Computed properties of YScInN3 (Cm)

The starting structure is that of ScN (Fm-3m), with 1/3 of the Sc replaced by In and 1/3 of the Sc replaced by Y in one ordered arrangement.

How was it computed?
We optimised the atoms and lattice with plane-wave PBEsol in VASP, keeping the symmetry. We then ran SCAN (VASP) on the result. For comparison we relaxed it with the machine-learned potential PET-OMat-S.

Computing times, on virtual CPUs of a shared server
Method | k-points | One run
PBEsol (VASP) | 7×4×7 | 3 min on 8 CPUs
SCAN (VASP) | 7×4×7 | 5.1 min on 16 CPUs
PET-OMat-S | n/a | under 1 s on 1 CPU
One run is the wall time to compute the 12-atom cell from scratch, at fixed geometry with those k-points, plus any analysis of its bands, orbitals and charges, which differs between methods.

Where are the atoms?
The crystal is monoclinic, Cm (No. 8), with a = 14.439 Å, b = 3.315 Å, c = 6.560 Å, β = 103.8°. Its sites are N 2a (0.8329, 0, 0.417), 2a (0.8358, 0, 0.925), 2a (0.1642, 0, 0.096), 2a (0.1624, 0, 0.571), 2a (0.5008, 0, 0.728), 2a (0.5037, 0, 0.259); Sc 2a (0.0018, 0, 0.492), 2a (0.6627, 0, 0.334); Y 2a (0.3359, 0, 0.665), 2a (0.6648, 0, 0.839); In 2a (0.0003, 0, 0.001), 2a (0.3344, 0, 0.175). Y has 6 N at 2.31 to 2.43 Å; Sc has 6 N at 2.23 to 2.39 Å; In has 6 N at 2.30 to 2.44 Å.

What does the calculation predict?
Band gap (eV): PBEsol gives 0.90, SCAN gives 1.40
Formation energy (eV/atom): PBEsol gives −1.240, PET-OMat-S gives −1.132
Volume per atom (Å³): PBEsol gives 12.71, PET-OMat-S gives 13.12
Bulk modulus (GPa): PET-OMat-S gives 163
Harmonic-mean electron mass (m_e): PBEsol gives 0.314

In PBEsol the gap is indirect; the valence edge is mainly N p; the conduction edge is mainly Sc d and Y d.

What is known of its stability?
At 0 K, PET-OMat-S finds no imaginary vibration in a supercell of 24 atoms.